Crystal record: AlInGa2SbAs3 (Pm)

This crystal was built from InGaSb2 (P3m1; itself made from InN by substitution) by making a 1 + 1 superlattice of In and Al (11-20) planes, then replacing 75% of the Sb by As in an ordered pattern.

The geometry is from PBEsol (VASP, 450 eV cutoff) under symmetry constraints. Single-point runs followed with the hybrid HSE06 (VASP). Values from the machine-learned potential PET-MAD-S 1.6 follow a separate relaxation.

Computing times, on virtual CPUs of a shared Intel Xeon (Granite Rapids) server
Method | k-points | One run
PBEsol (VASP) | 6×3×3 | not given
r2SCAN (our DFT code) | 6×3×3 | 59 s on 1 CPU
HSE06 (VASP) | 3×2×2 | not given
PET-MAD-S 1.6 | n/a | under 1 s on 1 CPU
One run is the wall time to compute the 8-atom cell from scratch, at fixed geometry with those k-points, plus any analysis of its bands, orbitals and charges, which differs between methods.

data_AlInGa2SbAs3
_symmetry_space_group_name_H-M 'Pm'
_symmetry_Int_Tables_number 6
_cell_length_a 6.852
_cell_length_b 4.149
_cell_length_c 7.168
_cell_angle_alpha 90
_cell_angle_beta 90.01
_cell_angle_gamma 90
loop_
_atom_site_label
_atom_site_fract_x
_atom_site_fract_y
_atom_site_fract_z
Ga1 0.9892 0 0.3417
Ga2 0.989 0.5 0.8236
Al1 0.5202 0 0.0001
In1 0.4884 0.5 0.501
Sb1 0.1306 0 0.9992
As1 0.1022 0.5 0.4997
As2 0.6303 0 0.325
As3 0.6301 0.5 0.8431

Al has 3 As at 2.45 to 2.48 and 1 Sb at 2.67 Å; In has 4 As at 2.62 to 2.65 Å.

Property | Method and value
Band gap (eV) | PBEsol gives 0.21, HSE06 gives 1.13
Formation energy (eV/atom) | PBEsol gives −0.231, PET-MAD-S 1.6 gives −0.387
Volume per atom (Å³) | PBEsol gives 25.47, PET-MAD-S 1.6 gives 25.68
Bulk modulus (GPa) | PET-MAD-S 1.6 gives 59

The PBEsol gap is so narrow that the bands may be crossed or inverted.

At 0 K, PET-MAD-S 1.6 finds no imaginary vibration in a supercell of 32 atoms. Its PBEsol energy of mixing from AlInGa2Sb4 and AlInGa2As4 in the Pm structure is +4 meV/atom.